Relaxed structures: Cu2O

In Cu2O, one Cu atom in 16 was replaced by Mg or Zn. All runs used one cell of 24 atoms, in which the atoms and the lattice relaxed.

Mg substituting for Cu in Cu2O (Pn-3m), 1 in 16, relaxed in PBEsol (VASP):
{"group": "R-3m", "cell": {"a": 11.936, "c": 7.529}, "sites": [["Cu", "9e", 0, 0.5, 0], ["Cu", "18f", 0, 0.2526, 0], ["Cu", "18h", 0.0833, 0.1666, 0.6585], ["Mg", "3a", 0, 0, 0], ["O", "6c", 0, 0, 0.2543], ["O", "18h", 0.0014, 0.5007, 0.7553]]}
